Relaxed structures: Ga2Bi2Se5

In Ga2Bi2Se5, every Se atom was replaced by S or Te. Each began in the structure of Ga2Bi2Se5, and the atoms and the lattice relaxed within its symmetry.

Ga2Bi2S5 (P-3m1), relaxed in rev-vdW-DF2 (VASP):
{"group": "P-3m1", "cell": {"a": 3.925, "c": 15.217}, "sites": [["Bi", "2c", 0, 0, 0.3136], ["Ga", "2d", "1/3", "2/3", 0.0919], ["S", "1a", 0, 0, 0], ["S", "2d", "1/3", "2/3", 0.4122], ["S", "2d", "1/3", "2/3", 0.8144]]}

Ga2Bi2Te5 (P-3m1), relaxed in rev-vdW-DF2 (VASP):
{"group": "P-3m1", "cell": {"a": 4.315, "c": 16.994}, "sites": [["Bi", "2c", 0, 0, 0.3167], ["Ga", "2d", "1/3", "2/3", 0.0953], ["Te", "1a", 0, 0, 0], ["Te", "2d", "1/3", "2/3", 0.4227], ["Te", "2d", "1/3", "2/3", 0.8076]]}

Ga2Bi2S5 (P-3m1), held on the lattice of Ga2Bi2Se5, relaxed in r2SCAN+rVV10 (VASP):
{"group": "P-3m1", "cell": {"a": 4.048, "c": 15.955}, "sites": [["Bi", "2c", 0, 0, 0.2897], ["Ga", "2d", "1/3", "2/3", 0.0841], ["S", "1a", 0, 0, 0], ["S", "2d", "1/3", "2/3", 0.3781], ["S", "2d", "1/3", "2/3", 0.8294]]}

Ga2Bi2S5 (P-3m1), held on the lattice of Ga2Bi2Se5, relaxed in rev-vdW-DF2 (VASP):
{"group": "P-3m1", "cell": {"a": 4.084, "c": 15.826}, "sites": [["Bi", "2c", 0, 0, 0.2948], ["Ga", "2d", "1/3", "2/3", 0.0864], ["S", "1a", 0, 0, 0], ["S", "2d", "1/3", "2/3", 0.3843], ["S", "2d", "1/3", "2/3", 0.8251]]}
